Relaxed structures: BaEu4Y

In BaEu4Y, every Y atom was replaced by Na, Mg, Sc or Cd. Each began in the structure of BaEu4Y, and the atoms and the lattice relaxed within its symmetry.

BaEu4Y (P4/mmm), spin-polarized, relaxed in r2SCAN (doubtful: it relaxed to a cell whose proportions differ from the given one's by over 8%):
{"group": "P4/mmm", "cell": {"a": 4.175, "c": 15.425}, "sites": [["Ba", "1a", 0, 0, 0], ["Eu", "2g", 0, 0, 0.3615], ["Eu", "2h", 0.5, 0.5, 0.2126], ["Y", "1d", 0.5, 0.5, 0.5]]}

BaEu4Y (P4/mmm), spin-polarized, relaxed in HSE06 (doubtful: it relaxed to a cell whose proportions differ from the given one's by over 8%):
{"group": "P4/mmm", "cell": {"a": 4.345, "c": 15.892}, "sites": [["Ba", "1a", 0, 0, 0], ["Eu", "2g", 0, 0, 0.3683], ["Eu", "2h", 0.5, 0.5, 0.2024], ["Y", "1d", 0.5, 0.5, 0.5]]}

BaEu4Na (P4/mmm), spin-polarized, relaxed in r2SCAN:
{"group": "P4/mmm", "cell": {"a": 4.027, "c": 16.999}, "sites": [["Ba", "1a", 0, 0, 0], ["Eu", "2g", 0, 0, 0.3432], ["Eu", "2h", 0.5, 0.5, 0.199], ["Na", "1d", 0.5, 0.5, 0.5]]}

BaEu4Sc (P4/mmm), spin-polarized, relaxed in r2SCAN:
{"group": "P4/mmm", "cell": {"a": 4.155, "c": 15.013}, "sites": [["Ba", "1a", 0, 0, 0], ["Eu", "2g", 0, 0, 0.3738], ["Eu", "2h", 0.5, 0.5, 0.2204], ["Sc", "1d", 0.5, 0.5, 0.5]]}

BaEu4Cd (P4/mmm), spin-polarized, relaxed in HSE06 (doubtful: it relaxed to a cell whose proportions differ from the given one's by over 8%):
{"group": "P4/mmm", "cell": {"a": 4.103, "c": 16.873}, "sites": [["Ba", "1a", 0, 0, 0], ["Cd", "1d", 0.5, 0.5, 0.5], ["Eu", "2g", 0, 0, 0.3857], ["Eu", "2h", 0.5, 0.5, 0.2004]]}

BaEu4Cd (P4/mmm), spin-polarized, relaxed in HISS (doubtful: it relaxed to a cell whose proportions differ from the given one's by over 8%):
{"group": "P4/mmm", "cell": {"a": 4.117, "c": 17.034}, "sites": [["Ba", "1a", 0, 0, 0], ["Cd", "1d", 0.5, 0.5, 0.5], ["Eu", "2g", 0, 0, 0.3869], ["Eu", "2h", 0.5, 0.5, 0.2007]]}

BaEu4Cd (P4/mmm), held on the lattice of BaEu4Y, spin-polarized, relaxed in PBEsol:
{"group": "P4/mmm", "cell": {"a": 3.829, "c": 15.907}, "sites": [["Ba", "1a", 0, 0, 0], ["Cd", "1d", 0.5, 0.5, 0.5], ["Eu", "2g", 0, 0, 0.3793], ["Eu", "2h", 0.5, 0.5, 0.2048]]}

BaEu4Cd (P4/mmm), held on the lattice of BaEu4Y, spin-polarized, relaxed in r2SCAN (doubtful: it relaxed to a cell whose proportions differ from the given one's by over 8%):
{"group": "P4/mmm", "cell": {"a": 4.175, "c": 15.431}, "sites": [["Ba", "1a", 0, 0, 0], ["Cd", "1d", 0.5, 0.5, 0.5], ["Eu", "2g", 0, 0, 0.3823], ["Eu", "2h", 0.5, 0.5, 0.2218]]}
